Relaxed structures: SnGeTe2

In SnGeTe2, every Te atom was replaced by S or Se. Each began in the structure of SnGeTe2, and the atoms and the lattice relaxed within its symmetry.

SnGeS2 (P4/mmm), unstable to distortion according to a learned potential, relaxed in PBEsol:
{"group": "P4/mmm", "cell": {"a": 3.933, "c": 5.556}, "sites": [["Ge", "1a", 0, 0, 0], ["S", "1b", 0, 0, 0.5], ["S", "1c", 0.5, 0.5, 0], ["Sn", "1d", 0.5, 0.5, 0.5]]}

SnGeSe2 (P4/mmm), unstable to distortion according to a learned potential, relaxed in PBEsol:
{"group": "P4/mmm", "cell": {"a": 4.082, "c": 5.77}, "sites": [["Ge", "1a", 0, 0, 0], ["Se", "1b", 0, 0, 0.5], ["Se", "1c", 0.5, 0.5, 0], ["Sn", "1d", 0.5, 0.5, 0.5]]}
